Relaxed structures: ZnSe

Shear strain was applied to ZnSe between [110] and [001]. The strain is the decrease of the right angle between them, in hundredths of a radian. Only the atoms relaxed in the strained cells.

ZnSe (F-43m), relaxed in vdW-DF-C09 (SIESTA):
{"group": "F-43m", "cell": {"a": 5.705}, "sites": [["Se", "4c", 0.25, 0.25, 0.25], ["Zn", "4a", 0, 0, 0]]}

ZnSe (F-43m), +1.12% shear strain between [110] and [001], relaxed in r2SCAN (VASP):
{"group": "Cm", "cell": {"a": 6.902, "b": 4.006, "c": 4.006, "beta": 124.84}, "sites": [["Se", "2a", 0.25, 0.5, 0.2514], ["Zn", "2a", 0.5, 0.5, 0.9986]]}

ZnSe (F-43m), +1.12% shear strain between [110] and [001], relaxed in PBEsol (VASP):
{"group": "Cm", "cell": {"a": 6.869, "b": 3.987, "c": 3.987, "beta": 124.84}, "sites": [["Se", "2a", 0.25, 0.5, 0.2514], ["Zn", "2a", 0, 0, 0.9986]]}

ZnSe (F-43m), +1.12% shear strain between [110] and [001], relaxed in vdW-DF-C09 (SIESTA):
{"group": "Cm", "cell": {"a": 6.95, "b": 4.034, "c": 4.034, "beta": 124.84}, "sites": [["Se", "2a", 0.25, 0, 0.7486], ["Zn", "2a", 0.5, 0.5, 0.0014]]}

ZnSe (F-43m), +2.25% shear strain between [110] and [001], relaxed in r2SCAN (VASP):
{"group": "Cm", "cell": {"a": 6.865, "b": 4.006, "c": 4.006, "beta": 124.4}, "sites": [["Se", "2a", 0.25, 0.5, 0.2527], ["Zn", "2a", 0, 0, 0.9973]]}

ZnSe (F-43m), +2.25% shear strain between [110] and [001], relaxed in PBEsol (VASP):
{"group": "Cm", "cell": {"a": 6.832, "b": 3.987, "c": 3.987, "beta": 124.4}, "sites": [["Se", "2a", 0.25, 0.5, 0.2528], ["Zn", "2a", 0, 0, 0.9972]]}

ZnSe (F-43m), +2.25% shear strain between [110] and [001], relaxed in vdW-DF-C09 (SIESTA):
{"group": "Cm", "cell": {"a": 6.913, "b": 4.034, "c": 4.034, "beta": 124.4}, "sites": [["Se", "2a", 0.2501, 0, 0.7471], ["Zn", "2a", 0.4999, 0.5, 0.0029]]}

ZnSe (F-43m), +3.38% shear strain between [110] and [001], relaxed in r2SCAN (VASP):
{"group": "Cm", "cell": {"a": 6.828, "b": 4.006, "c": 4.006, "beta": 123.97}, "sites": [["Se", "2a", 0.2499, 0.5, 0.2539], ["Zn", "2a", 0.0001, 0, 0.9961]]}

ZnSe (F-43m), +3.38% shear strain between [110] and [001], relaxed in PBEsol (VASP):
{"group": "Cm", "cell": {"a": 6.795, "b": 3.987, "c": 3.987, "beta": 123.97}, "sites": [["Se", "2a", 0.2499, 0.5, 0.2542], ["Zn", "2a", 0.0001, 0, 0.9958]]}

ZnSe (F-43m), +3.38% shear strain between [110] and [001], relaxed in PBEsol+D3(BJ) (GPAW):
{"group": "Cm", "cell": {"a": 6.718, "b": 3.941, "c": 3.942, "beta": 123.97}, "sites": [["Se", "2a", 0.2499, 0.5, 0.2545], ["Zn", "2a", 0.0001, 0, 0.9955]]}

ZnSe (F-43m), +3.38% shear strain between [110] and [001], relaxed in vdW-DF-C09 (SIESTA):
{"group": "Cm", "cell": {"a": 6.876, "b": 4.034, "c": 4.035, "beta": 123.97}, "sites": [["Se", "2a", 0.2501, 0, 0.7457], ["Zn", "2a", 0.4999, 0.5, 0.0043]]}
